Relaxed structures: HfSnS4

In HfSnS4, one S atom in 16 (site 2 of 4) was replaced by Cl or Se. All runs used one cell of 24 atoms, in which the atoms and the lattice relaxed.

Cl substituting for S (site 2 of 4) in HfSnS4 (P3m1), 1 in 16, spin-polarized, relaxed in PBE+D3(BJ) (VASP):
{"group": "P3m1", "cell": {"a": 7.293, "c": 11.683}, "sites": [["Cl", "1a", 0, 0, 0.7411], ["Hf", "1a", 0, 0, 0.3739], ["Hf", "3d", 0.0001, 0.5, 0.3726], ["S", "1b", "1/3", "2/3", 0.0141], ["S", "1b", "1/3", "2/3", 0.4952], ["S", "1c", "2/3", "1/3", 0.249], ["S", "3d", 0.0034, 0.5017, 0.7484], ["S", "3d", 0.1661, 0.3323, 0.2503], ["S", "3d", 0.3318, 0.1659, 0.0019], ["S", "3d", 0.3344, 0.1672, 0.4957], ["Sn", "1c", "2/3", "1/3", 0.8724], ["Sn", "3d", 0.173, 0.3461, 0.8826]]}

Se substituting for S (site 2 of 4) in HfSnS4 (P3m1), 1 in 16, relaxed in PBE+D3(BJ) (VASP):
{"group": "P3m1", "cell": {"a": 7.288, "c": 11.723}, "sites": [["Hf", "1a", 0, 0, 0.3716], ["Hf", "3d", 0.5, 0, 0.373], ["S", "1b", "1/3", "2/3", 0.0056], ["S", "1b", "1/3", "2/3", 0.4954], ["S", "1c", "2/3", "1/3", 0.2508], ["S", "3d", 0.0006, 0.5003, 0.7517], ["S", "3d", 0.1668, 0.3337, 0.2505], ["S", "3d", 0.3332, 0.1666, 0.4949], ["S", "3d", 0.3336, 0.1668, 0.0051], ["Se", "1a", 0, 0, 0.7378], ["Sn", "1c", "2/3", "1/3", 0.8777], ["Sn", "3d", 0.1673, 0.3346, 0.8785]]}
